Ge5S7Se3 (P3m1)

This crystal was derived from Hf5S7Se3 (P3m1; itself made from HfS2 by substitution) by replacing Hf by Ge.

How was it computed?
The geometry is from PBE+D3(BJ) (420 eV cutoff) under symmetry constraints. Single-point runs followed with r2SCAN+D3(BJ).

Computing times, on virtual CPUs of a shared Intel Xeon (Granite Rapids) server
Method | k-points | One run
PBE+D3(BJ) | 10×10×1 | 1.9 min on 1 CPU
r2SCAN+D3(BJ) | 10×10×1 | 79 s on 1 CPU
One run is the wall time to compute the 15-atom cell from scratch, at fixed geometry with those k-points, plus any analysis of its bands, orbitals and charges, which differs between methods.

The density of states is a broadened average over interpolated bands, and can be 20% or more from the value at the Fermi level itself. The formation energy's elemental references include the S8 molecule.

Where are the atoms?
data_Ge5S7Se3
_symmetry_space_group_name_H-M 'P3m1'
_symmetry_Int_Tables_number 156
_cell_length_a 3.465
_cell_length_b 3.465
_cell_length_c 29.193
_cell_angle_alpha 90
_cell_angle_beta 90
_cell_angle_gamma 120
loop_
_atom_site_label
_atom_site_fract_x
_atom_site_fract_y
_atom_site_fract_z
S1 0 0 0.8518
S2 0.3333 0.6667 0.9523
S3 0.3333 0.6667 0.757
S4 0.3333 0.6667 0.5533
S5 0 0 0.2423
S6 0 0 0.047
S7 0.3333 0.6667 0.1475
Se1 0 0 0.6539
Se2 0 0 0.4518
Se3 0.3333 0.6667 0.3449
Ge1 0.6667 0.3333 0.9997
Ge2 0.6667 0.3333 0.8045
Ge3 0.6667 0.3333 0.601
Ge4 0.6667 0.3333 0.3983
Ge5 0.6667 0.3333 0.1947

What does the calculation predict?
Property | Method and value
Formation energy (eV/atom) | PBE+D3(BJ) gives −0.287
Volume per atom (Å³) | PBE+D3(BJ) gives 20.24
Density of states within 0.4 eV of E_F (states/eV per atom) | PBE+D3(BJ) gives 0.16, r2SCAN+D3(BJ) gives 0.12

It has no band gap in PBE+D3(BJ).